Monoclinic CsRbHOCl from first principles

The starting structure is a calculated one from the Alexandria database (agm002082191).

Method
The geometry is from r2SCAN (our DFT code, 500 eV cutoff) under symmetry constraints. Single-point runs followed with the hybrid HSEsol (VASP). Values from the hybrid HSE06 (our DFT code) and PBEsol (our DFT code) follow a separate relaxation.

Computing times, on virtual CPUs of a shared AMD EPYC server
Method | k-points | One run
r2SCAN (our DFT code) | 7×7×6 | 87 s on 1 CPU
r2SCAN (GPAW) | 7×7×6 | not given
PBEsol (our DFT code) | 7×7×6 | 49 s on 1 CPU
r2SCAN+D4 (our DFT code) | 7×7×6 | 42 s on 1 CPU
HSE06 (our DFT code) | 7×7×6 | 1.8 min on 4 CPUs
HSEsol (VASP) | 4×4×3 | not given
One run is the wall time to compute the 5-atom cell from scratch, at fixed geometry with those k-points, plus any analysis of its bands, orbitals and charges, which differs between methods.

HSEsol is HSE06's screened hybrid on PBEsol in place of PBE.

Properties
Property | Method and value
Band gap (eV) | r2SCAN gives 3.77, HSE06 gives 4.68, PBEsol gives 3.18, HSEsol gives 4.60
Formation energy (eV/atom) | r2SCAN gives −1.722, HSE06 gives −1.603, PBEsol gives −1.595
Volume per atom (Å³) | r2SCAN gives 26.83, HSE06 gives 27.74, PBEsol gives 25.80
Bulk modulus (GPa) | PBEsol gives 16
Harmonic-mean electron mass (m_e) | r2SCAN gives 0.437, PBEsol gives 0.410
Harmonic-mean hole mass (m_e) | r2SCAN gives 2.38, PBEsol gives 2.20
Shear modulus (GPa) | PBEsol gives 7
Debye temperature from elasticity (K) | PBEsol gives 156
Highest TO phonon at Γ (cm⁻¹) | PBEsol gives 3653

In r2SCAN the gap is indirect; the valence edge is mainly O p.

Stability
At 0 K, PBEsol finds no imaginary vibration at the zone centre. The machine-learned potential MACE-MPA-0 relaxes the crystal into a higher symmetry, or very nearly so.

Structure
{"space_group": "Cm (No. 8)", "abc_angstrom": [13.408, 4.363, 4.588], "angles": [90, 91.2, 90], "sites": [["H", "2a", 0.5473, 0, 0.5113], ["O", "2a", 0.4756, 0, 0.4947], ["Cl", "2a", 0.7213, 0, 0.9781], ["Rb", "2a", 0.2818, 0, 0.4826], ["Cs", "2a", 0, 0, 0.9978]]}

Rb has 4 Cl at 3.27 and 1 O at 2.60 Å.